Computed properties of C6H4Br2O2Te (Pc)

This crystal was modelled from C6H4Br2O2Se (Pc) by replacing Se by Te.

We optimised the atoms and lattice with plane-wave HSE06+D3 in VASP, keeping the symmetry. We then ran r2SCAN+rVV10 (VASP) on the result. For comparison we relaxed it with r2SCAN+D3(BJ) (our DFT code).

Computing times, on virtual CPUs of a shared AMD EPYC server
Method | k-points | One run
HSE06+D3 (VASP) | 3×1×2 | not given
r2SCAN+D3(BJ) (our DFT code) | 6×2×3 | 2.9 min on 1 CPU
r2SCAN+rVV10 (VASP) | 6×2×3 | not given
MS0 (VASP) | 6×2×3 | not given
DSH (VASP) | 3×1×2 | not given
One run is the wall time to compute the 30-atom cell from scratch, at fixed geometry with those k-points, plus any analysis of its bands, orbitals and charges, which differs between methods. One run of DSH (VASP) leaves out the run for its permittivity. Semilocal runs correct the energies, forces and stresses of HSE06+D3 (VASP) for a coarse k-mesh, and a single run's time leaves them out.

Spin-orbit coupling is left out of the properties listed below, though the crystal holds Te. The formation energy's elemental references include the Br2 molecule and diamond-cubic C. HSE06+D3 (VASP): In tests on layered crystals, this functional mostly had a layer's own lattice within 1%, but put the layers 2 to 3% too far apart. The HSE06+D3 k-mesh is coarse, which can put its gap about 0.1 eV off.

Property | HSE06+D3 | r2SCAN+D3(BJ) | r2SCAN+rVV10
Band gap (eV) | 3.20 | 2.42 | 2.46
Formation energy (eV/atom) | n/a | −0.107 | n/a
Volume per atom (Å³) | 15.20 | 14.50 | n/a
Harmonic-mean electron mass (m_e) | n/a | 1.802 | n/a

The hybrid DSH in the program VASP disagrees on the band gap, giving 4.53 eV. The machine-learned potential MACE-MPA-0+D3(BJ) has no result, as it relaxes the parent to another structure.

At 0 K, rVV10 in our DFT code finds no imaginary vibration at the zone centre.

The crystal is monoclinic, Pc (No. 7), with a = 4.194 Å, b = 11.567 Å, c = 9.919 Å, β = 108.6°. Its sites are H 2a (0.915, 0.0748, 0.858), 2a (0.555, 0.0156, 0.327), 2a (0.527, 0.0892, 0.605), 2a (0.928, 0.0343, 0.613); C 2a (0.074, 0.2944, 0.303), 2a (0.634, 0.2821, 0.040), 2a (0.929, 0.1900, 0.261), 2a (0.692, 0.1833, 0.118), 2a (0.783, 0.0002, 0.799), 2a (0.701, 0.0176, 0.642); O 2a (0.008, 0.0957, 0.346), 2a (0.534, 0.0826, 0.067); Te 2a (0.906, 0.4200, 0.150); Br 2a (0.377, 0.3223, 0.483), 2a (0.351, 0.7093, 0.353).